Relaxed structures: Pt5CdSi

In Pt5CdSi, a fraction x of the Cd atoms was replaced by Sb. Every composition used one cell of 14 atoms with 2 of these sites, and the atoms and the lattice relaxed.

Pt5CdSi (P4/mmm), relaxed in r2SCAN+rVV10+SOC (our DFT code):
{"group": "P4/mmm", "cell": {"a": 3.932, "c": 7.085}, "sites": [["Cd", "1c", 0.5, 0.5, 0], ["Pt", "1a", 0, 0, 0], ["Pt", "4i", 0, 0.5, 0.2965], ["Si", "1b", 0, 0, 0.5]]}

Pt5CdSi (P4/mmm), relaxed in rMS-RPBEl (VASP):
{"group": "P4/mmm", "cell": {"a": 3.94, "c": 7.078}, "sites": [["Cd", "1c", 0.5, 0.5, 0], ["Pt", "1a", 0, 0, 0], ["Pt", "4i", 0, 0.5, 0.2969], ["Si", "1b", 0, 0, 0.5]]}

Pt5CdSi (P4/mmm), relaxed in HSEsol (our DFT code):
{"group": "P4/mmm", "cell": {"a": 3.907, "c": 7.062}, "sites": [["Cd", "1c", 0.5, 0.5, 0], ["Pt", "1a", 0, 0, 0], ["Pt", "4i", 0, 0.5, 0.2975], ["Si", "1b", 0, 0, 0.5]]}

Pt10CdSbSi2 (I4/mmm), relaxed in PBEsol (our DFT code):
{"group": "I4/mmm", "cell": {"a": 5.578, "c": 14.126}, "sites": [["Cd", "2b", 0, 0, 0.5], ["Pt", "4c", 0, 0.5, 0], ["Pt", "16m", 0.25, 0.25, 0.1482], ["Sb", "2a", 0, 0, 0], ["Si", "4d", 0, 0.5, 0.25]]}

Pt10CdSbSi2 (I4/mmm), relaxed in r2SCAN+rVV10+SOC (our DFT code):
{"group": "I4/mmm", "cell": {"a": 5.578, "c": 14.15}, "sites": [["Cd", "2b", 0, 0, 0.5], ["Pt", "4c", 0, 0.5, 0], ["Pt", "16m", 0.2498, 0.2498, 0.1484], ["Sb", "2a", 0, 0, 0], ["Si", "4d", 0, 0.5, 0.25]]}

Pt10CdSbSi2 (I4/mmm), relaxed in rMS-RPBEl (VASP):
{"group": "I4/mmm", "cell": {"a": 5.583, "c": 14.137}, "sites": [["Cd", "2b", 0, 0, 0.5], ["Pt", "4c", 0, 0.5, 0], ["Pt", "16m", 0.2496, 0.2496, 0.1482], ["Sb", "2a", 0, 0, 0], ["Si", "4d", 0, 0.5, 0.25]]}

Pt10CdSbSi2 (I4/mmm), relaxed in HSE06 (our DFT code):
{"group": "I4/mmm", "cell": {"a": 5.583, "c": 14.191}, "sites": [["Cd", "2b", 0, 0, 0.5], ["Pt", "4c", 0, 0.5, 0], ["Pt", "16m", 0.2495, 0.2495, 0.1489], ["Sb", "2a", 0, 0, 0], ["Si", "4d", 0, 0.5, 0.25]]}

Pt10CdSbSi2 (I4/mmm), relaxed in HSEsol (our DFT code):
{"group": "I4/mmm", "cell": {"a": 5.544, "c": 14.071}, "sites": [["Cd", "2b", 0, 0, 0.5], ["Pt", "4c", 0, 0.5, 0], ["Pt", "16m", 0.2495, 0.2495, 0.1485], ["Sb", "2a", 0, 0, 0], ["Si", "4d", 0, 0.5, 0.25]]}

Pt5SbSi (P4/mmm), relaxed in r2SCAN (our DFT code):
{"group": "P4/mmm", "cell": {"a": 3.957, "c": 7.213}, "sites": [["Pt", "1a", 0, 0, 0], ["Pt", "4i", 0, 0.5, 0.3001], ["Sb", "1c", 0.5, 0.5, 0], ["Si", "1b", 0, 0, 0.5]]}

Pt5SbSi (P4/mmm), relaxed in PBEsol (our DFT code):
{"group": "P4/mmm", "cell": {"a": 3.944, "c": 7.162}, "sites": [["Pt", "1a", 0, 0, 0], ["Pt", "4i", 0, 0.5, 0.2989], ["Sb", "1c", 0.5, 0.5, 0], ["Si", "1b", 0, 0, 0.5]]}

Pt5SbSi (P4/mmm), relaxed in r2SCAN+rVV10+SOC (our DFT code):
{"group": "P4/mmm", "cell": {"a": 3.947, "c": 7.157}, "sites": [["Pt", "1a", 0, 0, 0], ["Pt", "4i", 0, 0.5, 0.2993], ["Sb", "1c", 0.5, 0.5, 0], ["Si", "1b", 0, 0, 0.5]]}

Pt5SbSi (P4/mmm), relaxed in rMS-RPBEl (VASP):
{"group": "P4/mmm", "cell": {"a": 3.943, "c": 7.166}, "sites": [["Pt", "1a", 0, 0, 0], ["Pt", "4i", 0, 0.5, 0.2984], ["Sb", "1c", 0.5, 0.5, 0], ["Si", "1b", 0, 0, 0.5]]}

Pt5SbSi (P4/mmm), relaxed in HSE06 (our DFT code):
{"group": "P4/mmm", "cell": {"a": 3.95, "c": 7.161}, "sites": [["Pt", "1a", 0, 0, 0], ["Pt", "4i", 0, 0.5, 0.2995], ["Sb", "1c", 0.5, 0.5, 0], ["Si", "1b", 0, 0, 0.5]]}

Pt5SbSi (P4/mmm), relaxed in HSEsol (our DFT code):
{"group": "P4/mmm", "cell": {"a": 3.924, "c": 7.098}, "sites": [["Pt", "1a", 0, 0, 0], ["Pt", "4i", 0, 0.5, 0.2987], ["Sb", "1c", 0.5, 0.5, 0], ["Si", "1b", 0, 0, 0.5]]}
